Crystal record: Mn3CdO6 (Cmmm)

The starting structure is that of Pt3ZnO6 (Cmmm), with Pt replaced by Mn, and Zn replaced by Cd.

VASP relaxed the atoms and the lattice in PBE+U, with PBE PAW potentials (O, Mn_pv, Cd), a 520 eV cutoff, Gaussian smearing of 0.05 eV, U = 3.9 eV on Mn d and 4×4×7 k-points along the computed cell's own vectors. r2SCAN was run once at that geometry, with no U, from the same starting spins. The spins are collinear and spin–orbit coupling is left out, so no moment has an orbital part. An atom's moment is the part within a sphere round it, so the atoms' moments needn't add up to the cell's. In a test, such moments on V to Ni lay typically 0.2 to 0.4 μB from measured ordered moments. In a test, a search of spin orders like the one below ended with antiparallel spins for three in four known antiferromagnets, and with parallel ones for seven in eight ferromagnets.

Computing times, on virtual CPUs of a shared Intel Xeon server
Method | k-points | Work | Runs | Total CPU time
PBE+U (VASP) | 4×4×7 | 1 cell of 10 atoms, relaxed | 7 | 65 min
r2SCAN (VASP) | 4×4×7 | 1 cell of 10 atoms, fixed geometry | 1 | 44 min
A total includes any relaxation, mostly from another method's geometry, and further runs for band edges, spin states, other properties or references, whose cells and meshes can differ.

A machine-learned potential finds that the relaxed structure, once disturbed, distorts and gains about 7 meV per atom or more. In a metal, r2SCAN tends to overstate moments. The PBE+U formation energy is against the pure elements, each relaxed by the same method but with no U on Mn. It includes the fitted corrections of Wang et al. (2021) that the Materials Project uses: −0.687 eV for each O and −1.668 eV for each Mn. In a test on known compounds, such values lay typically 0.05 eV per atom from measured enthalpies, and over 0.18 in one case of ten. It doesn't show whether the crystal is stable against other compounds.

Net spin moment of the 10-atom cell: PBE+U gives 11.00 μB, r2SCAN gives 10.15 μB
Formation energy: PBE+U gives −1.758 eV/atom
Volume: PBE+U gives 11.41 Å³ per atom

In PBE+U the state given has parallel spins, and no gap or one of under 0.1 eV. Its spins started with sizes of 5 μB on Mn. The crystal was first relaxed from a start with parallel spins, and two other patterns of signs were then tried at that geometry. The first state is the one given. The nearest other had antiparallel spins that don't cancel, with a net moment of 3.00 μB for this cell, and lay 66 meV per atom of Mn above it. An order that wasn't tried may lie lower. The relaxation kept the symmetry of the atoms and their starting spins. Any distortions of under 0.02 Å were then averaged out. r2SCAN reached another spin state than PBE+U did.

The crystal is orthorhombic (Cmmm). Its 10-atom cell in fractional coordinates:
a, b, c = 6.199, 6.199, 3.165 Å; α, β, γ = 90°, 90°, 110.24°
O 0.0626 0.3218 0
O 0.9374 0.6782 0
O 0.3218 0.0626 0
O 0.6782 0.9374 0
O 0.6709 0.3291 0.5
O 0.3291 0.6709 0.5
Mn 0.5 0 0.5
Mn 0 0 0
Mn 0 0.5 0.5
Cd 0.5 0.5 0

Spin moments in μB, in the same order of atoms:
PBE+U: −0.12 −0.12 −0.12 −0.12 −0.10 −0.10 3.71 3.89 3.71 0.02
r2SCAN: −0.07 −0.07 −0.07 −0.07 −0.03 −0.03 3.39 3.38 3.39 0.03